Relaxed structures: Ti2PdAl8

In Ti2PdAl8, every Pd atom was replaced by Cu, Rh or Ag. Each began in the structure of Ti2PdAl8, and the atoms and the lattice relaxed within its symmetry.

Ti2PdAl8 (P4/mmm), relaxed in vdW-DF3-opt2 (Quantum ESPRESSO):
{"group": "P4/mmm", "cell": {"a": 4.074, "c": 10.632}, "sites": [["Al", "2e", 0, 0.5, 0.5], ["Al", "2h", 0.5, 0.5, 0.314], ["Al", "4i", 0, 0.5, 0.1385], ["Pd", "1a", 0, 0, 0], ["Ti", "2g", 0, 0, 0.3215]]}

Ti2PdAl8 (P4/mmm), relaxed in WC (SIESTA):
{"group": "P4/mmm", "cell": {"a": 4.078, "c": 10.608}, "sites": [["Al", "2e", 0, 0.5, 0.5], ["Al", "2h", 0.5, 0.5, 0.3143], ["Al", "4i", 0, 0.5, 0.1384], ["Pd", "1a", 0, 0, 0], ["Ti", "2g", 0, 0, 0.3211]]}

Ti2CuAl8 (P4/mmm), relaxed in PBEsol (our DFT code):
{"group": "P4/mmm", "cell": {"a": 4.015, "c": 10.574}, "sites": [["Al", "2e", 0, 0.5, 0.5], ["Al", "2h", 0.5, 0.5, 0.3119], ["Al", "4i", 0, 0.5, 0.1328], ["Cu", "1a", 0, 0, 0], ["Ti", "2g", 0, 0, 0.3207]]}

Ti2CuAl8 (P4/mmm), relaxed in vdW-DF3-opt2 (Quantum ESPRESSO):
{"group": "P4/mmm", "cell": {"a": 4.026, "c": 10.608}, "sites": [["Al", "2e", 0, 0.5, 0.5], ["Al", "2h", 0.5, 0.5, 0.3113], ["Al", "4i", 0, 0.5, 0.133], ["Cu", "1a", 0, 0, 0], ["Ti", "2g", 0, 0, 0.3214]]}

Ti2RhAl8 (P4/mmm), relaxed in PBEsol (our DFT code):
{"group": "P4/mmm", "cell": {"a": 4.057, "c": 10.519}, "sites": [["Al", "2e", 0, 0.5, 0.5], ["Al", "2h", 0.5, 0.5, 0.3141], ["Al", "4i", 0, 0.5, 0.1328], ["Rh", "1a", 0, 0, 0], ["Ti", "2g", 0, 0, 0.3167]]}

Ti2RhAl8 (P4/mmm), relaxed in vdW-DF3-opt2 (Quantum ESPRESSO):
{"group": "P4/mmm", "cell": {"a": 4.068, "c": 10.566}, "sites": [["Al", "2e", 0, 0.5, 0.5], ["Al", "2h", 0.5, 0.5, 0.3136], ["Al", "4i", 0, 0.5, 0.1331], ["Rh", "1a", 0, 0, 0], ["Ti", "2g", 0, 0, 0.3172]]}

Ti2AgAl8 (P4/mmm), relaxed in PBEsol (our DFT code):
{"group": "P4/mmm", "cell": {"a": 3.923, "c": 11.658}, "sites": [["Ag", "1a", 0, 0, 0], ["Al", "2e", 0, 0.5, 0.5], ["Al", "2h", 0.5, 0.5, 0.3214], ["Al", "4i", 0, 0.5, 0.154], ["Ti", "2g", 0, 0, 0.3357]]}

Ti2AgAl8 (P4/mmm), relaxed in vdW-DF3-opt2 (Quantum ESPRESSO):
{"group": "P4/mmm", "cell": {"a": 3.923, "c": 11.81}, "sites": [["Ag", "1a", 0, 0, 0], ["Al", "2e", 0, 0.5, 0.5], ["Al", "2h", 0.5, 0.5, 0.3223], ["Al", "4i", 0, 0.5, 0.1556], ["Ti", "2g", 0, 0, 0.337]]}

Ti2AgAl8 (P4/mmm), relaxed in WC (SIESTA):
{"group": "P4/mmm", "cell": {"a": 3.931, "c": 11.737}, "sites": [["Ag", "1a", 0, 0, 0], ["Al", "2e", 0, 0.5, 0.5], ["Al", "2h", 0.5, 0.5, 0.3223], ["Al", "4i", 0, 0.5, 0.1552], ["Ti", "2g", 0, 0, 0.3361]]}
